Relaxed structures: NbCo2Al

The amount of Mg in NbCo2Al was varied, by putting it in place of one Co atom in cells of 32, 16 and 8 atoms. In each cell the atoms and the lattice relaxed.

NbCo2Al (Fm-3m), spin-polarized, relaxed in vdW-DF-cx (SIESTA):
{"group": "Fm-3m", "cell": {"a": 5.921}, "sites": [["Al", "4b", 0, 0, 0.5], ["Co", "8c", 0.25, 0.25, 0.25], ["Nb", "4a", 0, 0, 0]]}

Mg substituting for Co in NbCo2Al (Fm-3m), 6.25% Mg, spin-polarized, relaxed in r2SCAN (VASP):
{"group": "F-43m", "cell": {"a": 11.926}, "sites": [["Al", "16e", 0.1238, 0.1238, 0.3762], ["Al", "16e", 0.1284, 0.1284, 0.8716], ["Co", "4b", 0, 0, 0.5], ["Co", "4c", 0.25, 0.25, 0.25], ["Co", "4d", 0.25, 0.25, 0.75], ["Co", "24f", 0, 0, 0.2479], ["Co", "24g", 0.0013, 0.25, 0.75], ["Mg", "4a", 0, 0, 0], ["Nb", "16e", 0.1245, 0.1245, 0.6245], ["Nb", "16e", 0.1286, 0.1286, 0.1286]]}

Mg substituting for Co in NbCo2Al (Fm-3m), 6.25% Mg, spin-polarized, relaxed in PBEsol (VASP):
{"group": "F-43m", "cell": {"a": 11.847}, "sites": [["Al", "16e", 0.1236, 0.1236, 0.3764], ["Al", "16e", 0.1286, 0.1286, 0.8714], ["Co", "4b", 0, 0, 0.5], ["Co", "4c", 0.25, 0.25, 0.25], ["Co", "4d", 0.25, 0.25, 0.75], ["Co", "24f", 0, 0, 0.2473], ["Co", "24g", 0.0016, 0.25, 0.75], ["Mg", "4a", 0, 0, 0], ["Nb", "16e", 0.1243, 0.1243, 0.6243], ["Nb", "16e", 0.1291, 0.1291, 0.1291]]}

Mg substituting for Co in NbCo2Al (Fm-3m), 12.5% Mg, spin-polarized, relaxed in r2SCAN (VASP):
{"group": "P-43m", "cell": {"a": 5.997}, "sites": [["Al", "4e", 0.245, 0.245, 0.245], ["Co", "1a", 0, 0, 0], ["Co", "3c", 0, 0.5, 0.5], ["Co", "3d", 0, 0, 0.5], ["Mg", "1b", 0.5, 0.5, 0.5], ["Nb", "4e", 0.2439, 0.2439, 0.7561]]}

Mg substituting for Co in NbCo2Al (Fm-3m), 12.5% Mg, spin-polarized, relaxed in PBEsol (VASP):
{"group": "P-43m", "cell": {"a": 5.956}, "sites": [["Al", "4e", 0.2452, 0.2452, 0.2452], ["Co", "1a", 0, 0, 0], ["Co", "3c", 0, 0.5, 0.5], ["Co", "3d", 0, 0, 0.5], ["Mg", "1b", 0.5, 0.5, 0.5], ["Nb", "4e", 0.2422, 0.2422, 0.7578]]}

Mg substituting for Co in NbCo2Al (Fm-3m), 25% Mg, spin-polarized, relaxed in r2SCAN (VASP):
8
Lattice="3.0105 0 3.0105 3.0105 0 -3.0105 0 6.1511 0" pbc="T T T"
Co 1.505 1.538 -1.505
Co 1.505 4.613 -1.505
Al 0 3.154 0
Nb 3.011 3.16 0
Nb 0 6.067 0
Al 3.011 6.072 0
Mg 1.505 1.538 1.505
Co 1.505 4.613 1.505

Mg substituting for Co in NbCo2Al (Fm-3m), 25% Mg, spin-polarized, relaxed in PBEsol (VASP):
8
Lattice="3.0149 0 3.0149 3.0149 0 -3.0149 0 6.0029 0" pbc="T T T"
Co 1.507 1.501 -1.507
Co 1.507 4.502 -1.507
Al 0 3.07 0
Nb 3.015 3.118 0
Nb 0 5.886 0
Al 3.015 5.934 0
Mg 1.507 1.501 1.507
Co 1.507 4.502 1.507

Mg substituting for Co in NbCo2Al (Fm-3m), 25% Mg, spin-polarized, relaxed in LDA (Quantum ESPRESSO):
8
Lattice="2.9809 0 2.9809 2.9809 0 -2.9809 0 5.9685 0" pbc="T T T"
Co 1.49 1.492 -1.49
Co 1.49 4.476 -1.49
Al 0 3.052 0
Nb 2.981 3.101 0
Nb 0 5.852 0
Al 2.981 5.901 0
Mg 1.49 1.492 1.49
Co 1.49 4.476 1.49

Mg substituting for Co in NbCo2Al (Fm-3m), 25% Mg, spin-polarized, relaxed in LAK (VASP):
8
Lattice="3.065 0 3.065 3.065 0 -3.065 0 6.2498 0" pbc="T T T"
Co 1.532 1.562 -1.532
Co 1.532 4.687 -1.532
Al 0 3.202 0
Nb 3.065 3.202 0
Nb 0 6.173 0
Al 3.065 6.173 0
Mg 1.532 1.562 1.532
Co 1.532 4.687 1.532

Mg substituting for Co in NbCo2Al (Fm-3m), 25% Mg, spin-polarized, relaxed in vdW-DF-cx (SIESTA):
8
Lattice="3.0276 0 3.0276 3.0276 0 -3.0276 0 6.0583 0" pbc="T T T"
Co 1.514 1.515 -1.514
Co 1.514 4.544 -1.514
Al 0 3.095 0
Nb 3.028 3.149 0
Nb 0 5.938 0
Al 3.028 5.992 0
Mg 1.514 1.515 1.514
Co 1.514 4.544 1.514
